Relaxed structures: Ge5Sn3

In Ge5Sn3, every Ge atom was replaced by C or Pb. Each began in the structure of Ge5Sn3, and the atoms and the lattice relaxed within its symmetry.

Ge5Sn3 (R3m), relaxed in N12 (VASP):
{"group": "R3m", "cell": {"a": 4.259, "c": 41.811}, "sites": [["Ge", "3a", 0, 0, 0.2521], ["Ge", "3a", 0, 0, 0.4997], ["Ge", "3a", 0, 0, 0.689], ["Ge", "3a", 0, 0, 0.7477], ["Ge", "3a", 0, 0, 0.9365], ["Sn", "3a", 0, 0, 0.0002], ["Sn", "3a", 0, 0, 0.1884], ["Sn", "3a", 0, 0, 0.4364]]}

Ge5Sn3 (R3m), relaxed in optB88-vdW (VASP):
{"group": "R3m", "cell": {"a": 4.33, "c": 42.57}, "sites": [["Ge", "3a", 0, 0, 0.0635], ["Ge", "3a", 0, 0, 0.2523], ["Ge", "3a", 0, 0, 0.3111], ["Ge", "3a", 0, 0, 0.5003], ["Ge", "3a", 0, 0, 0.748], ["Sn", "3a", 0, 0, 0.5634], ["Sn", "3a", 0, 0, 0.8115], ["Sn", "3a", 0, 0, 0]]}

Ge5Sn3 (R3m), relaxed in r2SCAN+rVV10 (our DFT code):
{"group": "R3m", "cell": {"a": 4.242, "c": 41.607}, "sites": [["Ge", "3a", 0, 0, 0.2521], ["Ge", "3a", 0, 0, 0.4997], ["Ge", "3a", 0, 0, 0.6889], ["Ge", "3a", 0, 0, 0.7477], ["Ge", "3a", 0, 0, 0.9366], ["Sn", "3a", 0, 0, 0.0002], ["Sn", "3a", 0, 0, 0.1884], ["Sn", "3a", 0, 0, 0.4364]]}

Ge5Sn3 (R3m), relaxed in AM05 (SIESTA):
{"group": "R3m", "cell": {"a": 4.288, "c": 42.074}, "sites": [["Ge", "3a", 0, 0, 0.252], ["Ge", "3a", 0, 0, 0.4998], ["Ge", "3a", 0, 0, 0.6889], ["Ge", "3a", 0, 0, 0.7478], ["Ge", "3a", 0, 0, 0.9365], ["Sn", "3a", 0, 0, 0.0002], ["Sn", "3a", 0, 0, 0.1884], ["Sn", "3a", 0, 0, 0.4365]]}

C5Sn3 (R3m), unstable to distortion according to a learned potential, relaxed in r2SCAN (our DFT code):
{"group": "R3m", "cell": {"a": 3.408, "c": 33.175}, "sites": [["C", "3a", 0, 0, 0.2554], ["C", "3a", 0, 0, 0.4987], ["C", "3a", 0, 0, 0.6946], ["C", "3a", 0, 0, 0.7405], ["C", "3a", 0, 0, 0.9357], ["Sn", "3a", 0, 0, 0.0007], ["Sn", "3a", 0, 0, 0.1902], ["Sn", "3a", 0, 0, 0.4341]]}

C5Sn3 (R3m), unstable to distortion according to a learned potential, relaxed in PBEsol (our DFT code):
{"group": "R3m", "cell": {"a": 3.385, "c": 33.153}, "sites": [["C", "3a", 0, 0, 0.0646], ["C", "3a", 0, 0, 0.2597], ["C", "3a", 0, 0, 0.3052], ["C", "3a", 0, 0, 0.5013], ["C", "3a", 0, 0, 0.7443], ["Sn", "3a", 0, 0, 0.5657], ["Sn", "3a", 0, 0, 0.8095], ["Sn", "3a", 0, 0, 0.9996]]}

C5Sn3 (R3m), unstable to distortion according to a learned potential, relaxed in N12 (VASP):
{"group": "R3m", "cell": {"a": 3.374, "c": 32.974}, "sites": [["C", "3a", 0, 0, 0.2556], ["C", "3a", 0, 0, 0.4988], ["C", "3a", 0, 0, 0.6946], ["C", "3a", 0, 0, 0.7403], ["C", "3a", 0, 0, 0.9355], ["Sn", "3a", 0, 0, 0.0005], ["Sn", "3a", 0, 0, 0.1904], ["Sn", "3a", 0, 0, 0.4342]]}

C5Sn3 (R3m), unstable to distortion according to a learned potential, relaxed in HSE06 (our DFT code):
{"group": "R3m", "cell": {"a": 3.386, "c": 33.06}, "sites": [["C", "3a", 0, 0, 0.0639], ["C", "3a", 0, 0, 0.2592], ["C", "3a", 0, 0, 0.3057], ["C", "3a", 0, 0, 0.5014], ["C", "3a", 0, 0, 0.7448], ["Sn", "3a", 0, 0, 0.5662], ["Sn", "3a", 0, 0, 0.8102], ["Sn", "3a", 0, 0, 0.9987]]}

C5Sn3 (R3m), unstable to distortion according to a learned potential, relaxed in AM05 (SIESTA):
{"group": "R3m", "cell": {"a": 3.406, "c": 33.343}, "sites": [["C", "3a", 0, 0, 0.2557], ["C", "3a", 0, 0, 0.4987], ["C", "3a", 0, 0, 0.6946], ["C", "3a", 0, 0, 0.7404], ["C", "3a", 0, 0, 0.9354], ["Sn", "3a", 0, 0, 0.0005], ["Sn", "3a", 0, 0, 0.1904], ["Sn", "3a", 0, 0, 0.4342]]}

Pb5Sn3 (R3m), unstable to distortion according to a learned potential, relaxed in PBEsol (our DFT code):
{"group": "R3m", "cell": {"a": 4.788, "c": 47.04}, "sites": [["Pb", "3a", 0, 0, 0.0615], ["Pb", "3a", 0, 0, 0.249], ["Pb", "3a", 0, 0, 0.3128], ["Pb", "3a", 0, 0, 0.5002], ["Pb", "3a", 0, 0, 0.7514], ["Sn", "3a", 0, 0, 0.5623], ["Sn", "3a", 0, 0, 0.8131], ["Sn", "3a", 0, 0, 0.9998]]}

Pb5Sn3 (R3m), unstable to distortion according to a learned potential, relaxed in N12 (VASP):
{"group": "R3m", "cell": {"a": 4.837, "c": 47.547}, "sites": [["Pb", "3a", 0, 0, 0.2485], ["Pb", "3a", 0, 0, 0.4998], ["Pb", "3a", 0, 0, 0.6872], ["Pb", "3a", 0, 0, 0.7511], ["Pb", "3a", 0, 0, 0.9386], ["Sn", "3a", 0, 0, 0.0002], ["Sn", "3a", 0, 0, 0.1869], ["Sn", "3a", 0, 0, 0.4378]]}

Pb5Sn3 (R3m), unstable to distortion according to a learned potential, relaxed in optB88-vdW (VASP):
{"group": "R3m", "cell": {"a": 4.862, "c": 47.782}, "sites": [["Pb", "3a", 0, 0, 0.2487], ["Pb", "3a", 0, 0, 0.4998], ["Pb", "3a", 0, 0, 0.6872], ["Pb", "3a", 0, 0, 0.751], ["Pb", "3a", 0, 0, 0.9384], ["Sn", "3a", 0, 0, 0.0002], ["Sn", "3a", 0, 0, 0.187], ["Sn", "3a", 0, 0, 0.4377]]}

Pb5Sn3 (R3m), unstable to distortion according to a learned potential, relaxed in r2SCAN+rVV10 (our DFT code):
{"group": "R3m", "cell": {"a": 4.783, "c": 46.944}, "sites": [["Pb", "3a", 0, 0, 0.2487], ["Pb", "3a", 0, 0, 0.4999], ["Pb", "3a", 0, 0, 0.6872], ["Pb", "3a", 0, 0, 0.751], ["Pb", "3a", 0, 0, 0.9384], ["Sn", "3a", 0, 0, 0.0003], ["Sn", "3a", 0, 0, 0.1869], ["Sn", "3a", 0, 0, 0.4377]]}

Pb5Sn3 (R3m), unstable to distortion according to a learned potential, relaxed in HSE06 (our DFT code):
{"group": "R3m", "cell": {"a": 4.809, "c": 47.107}, "sites": [["Pb", "3a", 0, 0, 0.2487], ["Pb", "3a", 0, 0, 0.4999], ["Pb", "3a", 0, 0, 0.6872], ["Pb", "3a", 0, 0, 0.751], ["Pb", "3a", 0, 0, 0.9384], ["Sn", "3a", 0, 0, 0.0003], ["Sn", "3a", 0, 0, 0.1868], ["Sn", "3a", 0, 0, 0.4377]]}

Pb5Sn3 (R3m), unstable to distortion according to a learned potential, relaxed in AM05 (SIESTA):
{"group": "R3m", "cell": {"a": 4.833, "c": 47.443}, "sites": [["Pb", "3a", 0, 0, 0.2486], ["Pb", "3a", 0, 0, 0.4999], ["Pb", "3a", 0, 0, 0.6872], ["Pb", "3a", 0, 0, 0.751], ["Pb", "3a", 0, 0, 0.9384], ["Sn", "3a", 0, 0, 0.0002], ["Sn", "3a", 0, 0, 0.1869], ["Sn", "3a", 0, 0, 0.4378]]}
